Relaxed structures: In2Ga2AlAs5

In In2Ga2AlAs5, one Ga atom in 8 (site 2 of 2) was replaced by Zn or Cd. All runs used one cell of 40 atoms, in which the atoms and the lattice relaxed.

Zn substituting for Ga (site 2 of 2) in In2Ga2AlAs5 (R3m), 1 in 8, relaxed in PBE:
{"group": "R3m", "cell": {"a": 8.346, "c": 51.498}, "sites": [["Al", "3a", 0, 0, 0.9963], ["Al", "9b", 0.1681, 0.3362, 0.3298], ["As", "3a", 0, 0, 0.0445], ["As", "3a", 0, 0, 0.2518], ["As", "3a", 0, 0, 0.4499], ["As", "3a", 0, 0, 0.6486], ["As", "3a", 0, 0, 0.8541], ["As", "9b", 0.0016, 0.5008, 0.0448], ["As", "9b", 0.0035, 0.5017, 0.2517], ["As", "9b", 0.1668, 0.3336, 0.1881], ["As", "9b", 0.1669, 0.3338, 0.9818], ["As", "9b", 0.1671, 0.3342, 0.7827], ["Ga", "3a", 0, 0, 0.2037], ["Ga", "9b", 0.0052, 0.5026, 0.5996], ["Ga", "9b", 0.1678, 0.3356, 0.5371], ["In", "3a", 0, 0, 0.3984], ["In", "3a", 0, 0, 0.8026], ["In", "9b", 0.0001, 0.5, 0.3978], ["In", "9b", 0.0006, 0.5003, 0.8032], ["Zn", "3a", 0, 0, 0.6004]]}

Cd substituting for Ga (site 2 of 2) in In2Ga2AlAs5 (R3m), 1 in 8, relaxed in PBE:
{"group": "R3m", "cell": {"a": 8.377, "c": 51.672}, "sites": [["Al", "3a", 0, 0, 0.0038], ["Al", "9b", 0.0001, 0.5, 0.0027], ["As", "3a", 0, 0, 0.1473], ["As", "3a", 0, 0, 0.3481], ["As", "3a", 0, 0, 0.5493], ["As", "3a", 0, 0, 0.7483], ["As", "3a", 0, 0, 0.9557], ["As", "9b", 0.0005, 0.5003, 0.3515], ["As", "9b", 0.0022, 0.5011, 0.551], ["As", "9b", 0.0102, 0.5051, 0.7494], ["As", "9b", 0.1669, 0.3338, 0.4786], ["As", "9b", 0.1689, 0.3378, 0.2879], ["Cd", "3a", 0, 0, 0.3991], ["Ga", "3a", 0, 0, 0.7964], ["Ga", "9b", 0.0047, 0.5023, 0.7971], ["Ga", "9b", 0.1686, 0.3372, 0.7336], ["In", "3a", 0, 0, 0.1985], ["In", "3a", 0, 0, 0.6004], ["In", "9b", 0.0005, 0.5002, 0.6024], ["In", "9b", 0.1677, 0.3354, 0.5302]]}
